Computed properties of La2In9Ga3 (Cm)

La2In9Ga3 was derived from LaAl6 (P4/nbm; itself made from LaGa6 by substitution) by replacing Al by In, then replacing 25% of the In by Ga in an ordered pattern.

Method
PBEsol: plane-wave DFT (VASP), gave the structure
PET-OMat-S: machine-learned potential, relaxed for itself

Computing times, on virtual CPUs of a shared server
Method | k-points | One run
PBEsol (VASP) | 5×5×4 | 3.4 min on 8 CPUs
PET-OMat-S | n/a | under 1 s on 1 CPU
One run is the wall time to compute the 14-atom cell from scratch, at fixed geometry with those k-points, plus any analysis of its bands, orbitals and charges, which differs between methods.

The density of states is a broadened average over interpolated bands, and can be 20% or more from the value at the Fermi level itself. In a related crystal, the density of states within 0.4 eV of E_F still moved on a denser k-mesh.

Properties
Property | Method and value
Formation energy (eV/atom) | PBEsol gives −0.297, PET-OMat-S gives −0.264
Volume per atom (Å³) | PBEsol gives 24.63, PET-OMat-S gives 26.19
Bulk modulus (GPa) | PET-OMat-S gives 47
Density of states within 0.4 eV of E_F (states/eV per atom) | PBEsol gives 0.24

It has no band gap in PBEsol.

Stability
At 0 K, PET-OMat-S finds no imaginary vibration in a supercell of 56 atoms. Its PBEsol energy of mixing from LaIn6 and LaGa6 in the P4/nbm structure is +7 meV/atom.

Structure
The crystal is monoclinic, Cm (No. 8), with a = 9.129 Å, b = 9.047 Å, c = 8.350 Å, β = 90.4°. Its sites are Ga 4b (0.250, 0.252, 0.844), 2a (0.677, 0, 0.337); In 4b (0.249, 0.251, 0.155), 2a (0.199, 0, 0.658), 2a (0.786, 0, 0.644), 2a (0.346, 0, 0.357), 4b (0.001, 0.169, 0.350), 4b (0.497, 0.204, 0.660); La 2a (0.996, 0, 0.989), 2a (0.502, 0, 0.997).